Relaxed structures: SrScCu10

A uniaxial stress strained SrScCu10 along [0001]. Positive strain is tensile. The atoms and the rest of the lattice relaxed, so that the only stress is the imposed one.

SrScCu10 (P6/mmm), -3% uniaxial strain along [0001], relaxed in PBE (GPAW):
{"group": "P6/mmm", "cell": {"a": 5.134, "c": 7.956}, "sites": [["Cu", "2c", "1/3", "2/3", 0], ["Cu", "2d", "1/3", "2/3", 0.5], ["Cu", "6i", 0, 0.5, 0.2545], ["Sc", "1b", 0, 0, 0.5], ["Sr", "1a", 0, 0, 0]]}

SrScCu10 (P6/mmm), -1.5% uniaxial strain along [0001], relaxed in PBE (GPAW):
{"group": "P6/mmm", "cell": {"a": 5.108, "c": 8.079}, "sites": [["Cu", "2c", "1/3", "2/3", 0], ["Cu", "2d", "1/3", "2/3", 0.5], ["Cu", "6i", 0, 0.5, 0.2548], ["Sc", "1b", 0, 0, 0.5], ["Sr", "1a", 0, 0, 0]]}

SrScCu10 (P6/mmm), +1.5% uniaxial strain along [0001], relaxed in PBE (GPAW):
{"group": "P6/mmm", "cell": {"a": 5.06, "c": 8.325}, "sites": [["Cu", "2c", "1/3", "2/3", 0], ["Cu", "2d", "1/3", "2/3", 0.5], ["Cu", "6i", 0, 0.5, 0.2552], ["Sc", "1b", 0, 0, 0.5], ["Sr", "1a", 0, 0, 0]]}

SrScCu10 (P6/mmm), +3% uniaxial strain along [0001], relaxed in PBE (GPAW):
{"group": "P6/mmm", "cell": {"a": 5.039, "c": 8.448}, "sites": [["Cu", "2c", "1/3", "2/3", 0], ["Cu", "2d", "1/3", "2/3", 0.5], ["Cu", "6i", 0, 0.5, 0.2554], ["Sc", "1b", 0, 0, 0.5], ["Sr", "1a", 0, 0, 0]]}

SrScCu10 (P6/mmm), +3% uniaxial strain along [0001], other dimensions held, relaxed in PBE (GPAW):
{"group": "P6/mmm", "cell": {"a": 5.083, "c": 8.448}, "sites": [["Cu", "2c", "1/3", "2/3", 0], ["Cu", "2d", "1/3", "2/3", 0.5], ["Cu", "6i", 0, 0.5, 0.2556], ["Sc", "1b", 0, 0, 0.5], ["Sr", "1a", 0, 0, 0]]}
